Relaxed structures: Pb3HgSe4

In Pb3HgSe4, every Pb atom was replaced by Cd or Sn. Each began in the structure of Pb3HgSe4, and the atoms and the lattice relaxed within its symmetry.

Pb3HgSe4 (R-3m), unstable to distortion according to a learned potential, relaxed in r2SCAN:
{"group": "R-3m", "cell": {"a": 4.305, "c": 41.711}, "sites": [["Hg", "3a", 0, 0, 0], ["Pb", "3b", 0, 0, 0.5], ["Pb", "6c", 0, 0, 0.2534], ["Se", "6c", 0, 0, 0.1233], ["Se", "6c", 0, 0, 0.3702]]}

Pb3HgSe4 (R-3m), unstable to distortion according to a learned potential, relaxed in PBEsol:
{"group": "R-3m", "cell": {"a": 4.257, "c": 41.124}, "sites": [["Hg", "3a", 0, 0, 0], ["Pb", "3b", 0, 0, 0.5], ["Pb", "6c", 0, 0, 0.2534], ["Se", "6c", 0, 0, 0.1233], ["Se", "6c", 0, 0, 0.3699]]}

Cd3HgSe4 (R-3m), unstable to distortion according to a learned potential, relaxed in r2SCAN:
{"group": "R-3m", "cell": {"a": 4.031, "c": 39.564}, "sites": [["Cd", "3b", 0, 0, 0.5], ["Cd", "6c", 0, 0, 0.2496], ["Hg", "3a", 0, 0, 0], ["Se", "6c", 0, 0, 0.1253], ["Se", "6c", 0, 0, 0.3761]]}

Cd3HgSe4 (R-3m), unstable to distortion according to a learned potential, relaxed in PBEsol:
{"group": "R-3m", "cell": {"a": 3.986, "c": 39.148}, "sites": [["Cd", "3b", 0, 0, 0.5], ["Cd", "6c", 0, 0, 0.2496], ["Hg", "3a", 0, 0, 0], ["Se", "6c", 0, 0, 0.1253], ["Se", "6c", 0, 0, 0.3761]]}

Sn3HgSe4 (R-3m), unstable to distortion according to a learned potential, relaxed in PBEsol:
{"group": "R-3m", "cell": {"a": 4.188, "c": 40.153}, "sites": [["Hg", "3a", 0, 0, 0], ["Se", "6c", 0, 0, 0.124], ["Se", "6c", 0, 0, 0.3726], ["Sn", "3b", 0, 0, 0.5], ["Sn", "6c", 0, 0, 0.2525]]}

Sn3HgSe4 (R-3m), held on the lattice of Pb3HgSe4, relaxed in r2SCAN:
{"group": "R-3m", "cell": {"a": 4.304, "c": 41.721}, "sites": [["Hg", "3a", 0, 0, 0], ["Se", "6c", 0, 0, 0.1242], ["Se", "6c", 0, 0, 0.3733], ["Sn", "3b", 0, 0, 0.5], ["Sn", "6c", 0, 0, 0.2525]]}

Sn3HgSe4 (R-3m), held on the lattice of Pb3HgSe4, relaxed in PBEsol:
{"group": "R-3m", "cell": {"a": 4.255, "c": 41.15}, "sites": [["Hg", "3a", 0, 0, 0], ["Se", "6c", 0, 0, 0.124], ["Se", "6c", 0, 0, 0.3727], ["Sn", "3b", 0, 0, 0.5], ["Sn", "6c", 0, 0, 0.2526]]}
